Relaxed structures: Ta3Nb2N5

In Ta3Nb2N5, every N atom was replaced by C or P. Each began in the structure of Ta3Nb2N5, and the atoms and the lattice relaxed within its symmetry.

Ta3Nb2C5 (Cm), held on the lattice of Ta3Nb2N5, relaxed in PBEsol (Quantum ESPRESSO):
{"group": "Cm", "cell": {"a": 12.532, "b": 2.928, "c": 5.824, "beta": 95.6}, "sites": [["C", "2a", 0.0331, 0.5, 0.1316], ["C", "2a", 0.1335, 0, 0.5346], ["C", "2a", 0.2335, 0.5, 0.9326], ["C", "2a", 0.3335, 0, 0.3332], ["C", "2a", 0.433, 0.5, 0.7345], ["Nb", "2a", 0.0002, 0.5, 0.5005], ["Nb", "2a", 0.1999, 0.5, 0.2999], ["Ta", "2a", 0.0999, 0, 0.8999], ["Ta", "2a", 0.3, 0, 0.6994], ["Ta", "2a", 0.4, 0.5, 0.1005]]}
